Relaxed structures: VTaC2

One point defect at a time was put into VTaC2: Ta-on-V antisite (site 3 of 3); V-on-Ta antisite (site 2 of 3). The perfect cell has 48 atoms. Its lattice was held, and the atoms relaxed.

VTaC2 (P4mm), relaxed in PBEsol:
{"group": "P4mm", "cell": {"a": 3.05, "c": 12.909}, "sites": [["C", "1a", 0, 0, 0.1698], ["C", "1a", 0, 0, 0.5042], ["C", "1a", 0, 0, 0.828], ["C", "1b", 0.5, 0.5, 0.0016], ["C", "1b", 0.5, 0.5, 0.3367], ["C", "1b", 0.5, 0.5, 0.6598], ["Ta", "1a", 0, 0, 0.0058], ["Ta", "1a", 0, 0, 0.3359], ["Ta", "1b", 0.5, 0.5, 0.8244], ["V", "1a", 0, 0, 0.6591], ["V", "1b", 0.5, 0.5, 0.1681], ["V", "1b", 0.5, 0.5, 0.5065]]}

A neutral Ta-on-V antisite (site 3 of 3) in VTaC2 (P4mm), 48-atom cell, relaxed in r2SCAN:
{"group": "I4mm", "cell": {"a": 6.129, "c": 26.035}, "sites": [["C", "2a", 0, 0, 0.0812], ["C", "2a", 0, 0, 0.25], ["C", "2a", 0, 0, 0.4199], ["C", "2a", 0, 0, 0.5801], ["C", "2a", 0, 0, 0.7507], ["C", "2a", 0, 0, 0.92], ["C", "4b", 0, 0.5, 0.0812], ["C", "4b", 0, 0.5, 0.25], ["C", "4b", 0, 0.5, 0.42], ["C", "8c", 0.2465, 0.2465, 0.165], ["C", "8c", 0.25, 0.25, 0.3361], ["C", "8c", 0.25, 0.25, 0.9977], ["Ta", "2a", 0, 0, 0.3386], ["Ta", "2a", 0, 0, 0.6653], ["Ta", "2a", 0, 0, 0.8384], ["Ta", "4b", 0, 0.5, 0.3387], ["Ta", "8c", 0.2481, 0.2481, 0.2474], ["Ta", "8c", 0.2483, 0.2483, 0.0811], ["V", "2a", 0, 0, 0.1669], ["V", "2a", 0, 0, 0.4964], ["V", "2a", 0, 0, 0.9956], ["V", "4b", 0, 0.5, 0.1663], ["V", "4b", 0, 0.5, 0.4959], ["V", "8c", 0.2492, 0.2492, 0.921]]}

A neutral Ta-on-V antisite (site 3 of 3) in VTaC2 (P4mm), 48-atom cell, relaxed in PBEsol:
{"group": "I4mm", "cell": {"a": 6.099, "c": 25.817}, "sites": [["C", "2a", 0, 0, 0.0813], ["C", "2a", 0, 0, 0.2496], ["C", "2a", 0, 0, 0.4199], ["C", "2a", 0, 0, 0.5799], ["C", "2a", 0, 0, 0.7507], ["C", "2a", 0, 0, 0.9202], ["C", "4b", 0, 0.5, 0.0813], ["C", "4b", 0, 0.5, 0.2497], ["C", "4b", 0, 0.5, 0.4201], ["C", "8c", 0.2459, 0.2459, 0.1651], ["C", "8c", 0.25, 0.25, 0.9975], ["C", "8c", 0.25, 0.25, 0.3363], ["Ta", "2a", 0, 0, 0.3378], ["Ta", "2a", 0, 0, 0.6653], ["Ta", "2a", 0, 0, 0.838], ["Ta", "4b", 0, 0.5, 0.338], ["Ta", "8c", 0.2484, 0.2484, 0.248], ["Ta", "8c", 0.2485, 0.2485, 0.0811], ["V", "2a", 0, 0, 0.1667], ["V", "2a", 0, 0, 0.497], ["V", "2a", 0, 0, 0.9963], ["V", "4b", 0, 0.5, 0.1662], ["V", "4b", 0, 0.5, 0.4965], ["V", "8c", 0.2498, 0.2498, 0.9204]]}

A neutral V-on-Ta antisite (site 2 of 3) in VTaC2 (P4mm), 48-atom cell, relaxed in r2SCAN:
{"group": "I4mm", "cell": {"a": 6.129, "c": 26.035}, "sites": [["C", "2a", 0, 0, 0.0816], ["C", "2a", 0, 0, 0.2507], ["C", "2a", 0, 0, 0.4182], ["C", "2a", 0, 0, 0.5809], ["C", "2a", 0, 0, 0.7501], ["C", "2a", 0, 0, 0.9201], ["C", "4b", 0, 0.5, 0.0815], ["C", "4b", 0, 0.5, 0.2498], ["C", "4b", 0, 0.5, 0.4197], ["C", "8c", 0.2464, 0.2464, 0.3363], ["C", "8c", 0.2496, 0.2496, 0.9975], ["C", "8c", 0.25, 0.25, 0.6654], ["Ta", "2a", 0, 0, 0.8392], ["Ta", "4b", 0, 0.5, 0.3384], ["Ta", "8c", 0.2491, 0.2491, 0.2472], ["Ta", "8c", 0.2498, 0.2498, 0.0825], ["V", "2a", 0, 0, 0.1652], ["V", "2a", 0, 0, 0.3403], ["V", "2a", 0, 0, 0.4959], ["V", "2a", 0, 0, 0.6662], ["V", "2a", 0, 0, 0.9952], ["V", "4b", 0, 0.5, 0.1662], ["V", "4b", 0, 0.5, 0.4954], ["V", "8c", 0.2369, 0.2369, 0.4199]]}

A neutral V-on-Ta antisite (site 2 of 3) in VTaC2 (P4mm), 48-atom cell, relaxed in PBEsol:
{"group": "I4mm", "cell": {"a": 6.099, "c": 25.817}, "sites": [["C", "2a", 0, 0, 0.0816], ["C", "2a", 0, 0, 0.2507], ["C", "2a", 0, 0, 0.4182], ["C", "2a", 0, 0, 0.581], ["C", "2a", 0, 0, 0.7498], ["C", "2a", 0, 0, 0.9201], ["C", "4b", 0, 0.5, 0.0816], ["C", "4b", 0, 0.5, 0.2495], ["C", "4b", 0, 0.5, 0.4198], ["C", "8c", 0.2458, 0.2458, 0.3363], ["C", "8c", 0.2497, 0.2497, 0.9974], ["C", "8c", 0.25, 0.25, 0.1654], ["Ta", "2a", 0, 0, 0.8383], ["Ta", "4b", 0, 0.5, 0.3378], ["Ta", "8c", 0.2491, 0.2491, 0.2478], ["Ta", "8c", 0.2499, 0.2499, 0.0823], ["V", "2a", 0, 0, 0.165], ["V", "2a", 0, 0, 0.3398], ["V", "2a", 0, 0, 0.4961], ["V", "2a", 0, 0, 0.6664], ["V", "2a", 0, 0, 0.9963], ["V", "4b", 0, 0.5, 0.1662], ["V", "4b", 0, 0.5, 0.4962], ["V", "8c", 0.2379, 0.2379, 0.4194]]}
